Relaxed structures: Nb5IrRh4

Films of Nb5IrRh4 with (110) faces were cut to different thicknesses. Each has the bulk's composition, and bare surfaces. The in-plane lattice was held at the bulk's, and all atoms relaxed.

Nb5IrRh4 (P4/mmm), relaxed in PBEsol:
{"group": "P4/mmm", "cell": {"a": 2.831, "c": 19.187}, "sites": [["Ir", "1d", 0.5, 0.5, 0.5], ["Nb", "1a", 0, 0, 0], ["Nb", "2g", 0, 0, 0.1995], ["Nb", "2g", 0, 0, 0.3996], ["Rh", "2h", 0.5, 0.5, 0.0999], ["Rh", "2h", 0.5, 0.5, 0.299]]}

The (110) surface of Nb5IrRh4 (P4/mmm), 4.0 Å film, relaxed in r2SCAN:
20
Lattice="19.2877 0 0 0 4.0315 0 0 0 14.9983" pbc="T T F"
Nb 7.91 2.016 6.285
Nb 11.377 2.016 6.285
Rh 6.338 0 6.613
Ir 9.644 0 6.571
Rh 12.95 0 6.613
Nb 0 2.016 6.589
Nb 4.014 2.016 6.626
Nb 15.273 2.016 6.626
Rh 2.055 0 6.651
Rh 17.232 0 6.651
Rh 2.055 2.016 8.347
Rh 17.232 2.016 8.347
Nb 0 0 8.41
Nb 4.014 0 8.372
Nb 15.273 0 8.372
Rh 6.338 2.016 8.385
Ir 9.644 2.016 8.427
Rh 12.95 2.016 8.385
Nb 7.91 0 8.713
Nb 11.377 0 8.713

The (110) surface of Nb5IrRh4 (P4/mmm), 4.0 Å film, relaxed in PBEsol:
20
Lattice="19.1871 0 0 0 4.0036 0 0 0 14.9983" pbc="T T F"
Nb 7.85 2.002 6.304
Nb 11.337 2.002 6.304
Rh 6.244 0 6.627
Ir 9.594 0 6.578
Rh 12.943 0 6.627
Nb 0 2.002 6.588
Nb 4.004 2.002 6.623
Nb 15.183 2.002 6.623
Rh 2.029 0 6.66
Rh 17.158 0 6.66
Rh 2.029 2.002 8.339
Rh 17.158 2.002 8.339
Nb 0 0 8.41
Nb 4.004 0 8.375
Nb 15.183 0 8.375
Rh 6.244 2.002 8.372
Ir 9.594 2.002 8.42
Rh 12.943 2.002 8.372
Nb 7.85 0 8.695
Nb 11.337 0 8.695

The (110) surface of Nb5IrRh4 (P4/mmm), 6.0 Å film, relaxed in r2SCAN:
30
Lattice="19.2877 0 0 0 4.0315 0 0 0 16.9966" pbc="T T F"
Nb 7.897 2.016 6.44
Nb 11.39 2.016 6.44
Rh 1.919 0 6.567
Rh 5.742 0 6.558
Ir 9.644 0 6.592
Rh 13.546 0 6.558
Rh 17.369 0 6.567
Nb 0 2.016 6.595
Nb 3.925 2.016 6.598
Nb 15.363 2.016 6.598
Nb 0 0 8.498
Nb 3.859 0 8.498
Nb 7.64 0 8.498
Nb 11.648 0 8.498
Nb 15.429 0 8.498
Rh 1.939 2.016 8.498
Rh 5.815 2.016 8.498
Ir 9.644 2.016 8.498
Rh 13.473 2.016 8.498
Rh 17.349 2.016 8.498
Rh 1.919 0 10.43
Rh 5.742 0 10.439
Ir 9.644 0 10.405
Rh 13.546 0 10.439
Rh 17.369 0 10.43
Nb 0 2.016 10.401
Nb 3.925 2.016 10.399
Nb 15.363 2.016 10.399
Nb 7.897 2.016 10.557
Nb 11.39 2.016 10.557

The (110) surface of Nb5IrRh4 (P4/mmm), 6.0 Å film, relaxed in PBEsol:
30
Lattice="19.1871 0 0 0 4.0036 0 0 0 16.9966" pbc="T T F"
Nb 7.815 2.002 6.479
Nb 11.372 2.002 6.479
Rh 1.913 0 6.582
Rh 5.725 0 6.571
Ir 9.594 0 6.601
Rh 13.462 0 6.571
Rh 17.274 0 6.582
Nb 0 2.002 6.587
Nb 3.875 2.002 6.599
Nb 15.312 2.002 6.599
Nb 0 0 8.498
Nb 3.841 0 8.498
Nb 7.611 0 8.498
Nb 11.576 0 8.498
Nb 15.346 0 8.498
Rh 1.925 2.002 8.498
Rh 5.774 2.002 8.498
Ir 9.594 2.002 8.498
Rh 13.413 2.002 8.498
Rh 17.262 2.002 8.498
Rh 1.913 0 10.414
Rh 5.725 0 10.426
Ir 9.594 0 10.395
Rh 13.462 0 10.426
Rh 17.274 0 10.414
Nb 0 2.002 10.41
Nb 3.875 2.002 10.398
Nb 15.312 2.002 10.398
Nb 7.815 2.002 10.518
Nb 11.372 2.002 10.518

The (110) surface of Nb5IrRh4 (P4/mmm), 8.0 Å film, relaxed in r2SCAN:
40
Lattice="19.2877 0 0 0 4.0315 0 0 0 18.9949" pbc="T T F"
Rh 1.857 0 6.536
Rh 5.622 0 6.55
Rh 13.666 0 6.55
Rh 17.431 0 6.536
Nb 3.964 2.016 6.531
Nb 7.944 2.016 6.492
Nb 11.344 2.016 6.492
Nb 15.324 2.016 6.531
Ir 9.644 0 6.592
Nb 0 2.016 6.596
Nb 0 0 8.547
Nb 3.803 0 8.507
Nb 7.628 0 8.489
Nb 11.66 0 8.489
Nb 15.485 0 8.507
Rh 1.934 2.016 8.455
Rh 5.737 2.016 8.471
Ir 9.644 2.016 8.549
Rh 13.55 2.016 8.471
Rh 17.353 2.016 8.455
Ir 9.644 0 10.445
Nb 0 2.016 10.447
Rh 1.934 0 10.54
Rh 5.737 0 10.524
Rh 13.55 0 10.524
Rh 17.353 0 10.54
Nb 3.803 2.016 10.488
Nb 7.628 2.016 10.506
Nb 11.66 2.016 10.506
Nb 15.485 2.016 10.488
Nb 0 0 12.398
Rh 5.622 2.016 12.445
Ir 9.644 2.016 12.403
Rh 13.666 2.016 12.445
Nb 3.964 0 12.464
Nb 7.944 0 12.503
Nb 11.344 0 12.503
Nb 15.324 0 12.464
Rh 1.857 2.016 12.459
Rh 17.431 2.016 12.459

The (110) surface of Nb5IrRh4 (P4/mmm), 8.0 Å film, relaxed in PBEsol:
40
Lattice="19.1871 0 0 0 4.0036 0 0 0 18.9949" pbc="T T F"
Nb 7.872 2.002 6.518
Nb 11.315 2.002 6.518
Rh 1.874 0 6.564
Rh 5.621 0 6.568
Ir 9.594 0 6.612
Rh 13.566 0 6.568
Rh 17.313 0 6.564
Nb 0 2.002 6.602
Nb 3.891 2.002 6.558
Nb 15.297 2.002 6.558
Nb 0 0 8.546
Nb 3.803 0 8.52
Nb 7.593 0 8.5
Nb 11.594 0 8.5
Nb 15.384 0 8.52
Rh 1.923 2.002 8.469
Rh 5.721 2.002 8.468
Rh 13.466 2.002 8.468
Rh 17.264 2.002 8.469
Ir 9.594 2.002 8.555
Ir 9.594 0 10.439
Nb 0 2.002 10.449
Rh 1.923 0 10.525
Rh 5.721 0 10.527
Rh 13.466 0 10.527
Rh 17.264 0 10.525
Nb 3.803 2.002 10.475
Nb 7.593 2.002 10.495
Nb 11.594 2.002 10.495
Nb 15.384 2.002 10.475
Nb 0 0 12.393
Nb 3.891 0 12.437
Nb 15.297 0 12.437
Rh 1.874 2.002 12.431
Rh 5.621 2.002 12.427
Ir 9.594 2.002 12.383
Rh 13.566 2.002 12.427
Rh 17.313 2.002 12.431
Nb 7.872 0 12.477
Nb 11.315 0 12.477
